Crystal record: La5InSc2O12 (P1)

La5InSc2O12 was derived from Y3ScO6 (R-3) by replacing Y by In, then replacing 83.3% of the In by La in an ordered pattern.

The geometry is from HSE06 (VASP, 520 eV cutoff). Values from r2SCAN (VASP) and the machine-learned potential SevenNet-l3i5 follow a separate relaxation.

Computing times, on virtual CPUs of a shared Intel Xeon server
Method | k-points | One run
HSE06 (VASP) | 2×2×2 | 15 min on 16 CPUs
r2SCAN (VASP) | 3×3×3 | 22 min on 8 CPUs
MGGAC (VASP) | 3×3×3 | 23 min on 2 CPUs
SevenNet-l3i5 | n/a | 1.9 s on 1 CPU
One run is the wall time to compute the 20-atom cell from scratch, at fixed geometry with those k-points, plus any analysis of its bands, orbitals and charges, which differs between methods. Semilocal runs correct the energies, forces and stresses of HSE06 (VASP) for a coarse k-mesh, and a single run's time leaves them out.

The HSE06 k-mesh is coarse, which can put its gap about 0.1 eV off.

Band gap (eV): HSE06 gives 4.94, r2SCAN gives 3.91
Formation energy (eV/atom): HSE06 gives −3.372, r2SCAN gives −3.517, SevenNet-l3i5 gives −3.213
Volume per atom (Å³): HSE06 gives 15.77, r2SCAN gives 15.85, SevenNet-l3i5 gives 16.14
Harmonic-mean electron mass (m_e): r2SCAN gives 0.633

In HSE06 the gap is indirect; the valence edge is mainly O p.

Its HSE06 energy of mixing from In3ScO6 and La3ScO6 in the R-3 structure is +24 meV/atom.

The crystal is triclinic (P1). Its primitive cell in fractional coordinates:
a, b, c = 6.834, 6.848, 6.758 Å; α, β, γ = 92.59°, 92.71°, 92.18°
O 0.885 0.0356 0.7002
O 0.0854 0.9633 0.2936
O 0.691 0.9209 0.023
O 0.2918 0.0773 0.9289
O 0.0397 0.704 0.9163
O 0.9682 0.2986 0.0912
O 0.4391 0.5823 0.2084
O 0.5752 0.3908 0.8051
O 0.2065 0.444 0.582
O 0.8016 0.5647 0.4251
O 0.571 0.202 0.4413
O 0.4385 0.8058 0.5809
Sc 0.9898 0.0046 0.9955
Sc 0.505 0.5012 0.5044
La 0.2528 0.425 0.9396
La 0.7584 0.5683 0.059
La 0.9346 0.2483 0.4412
La 0.0691 0.7614 0.5741
La 0.4312 0.9427 0.2407
In 0.5659 0.0592 0.7494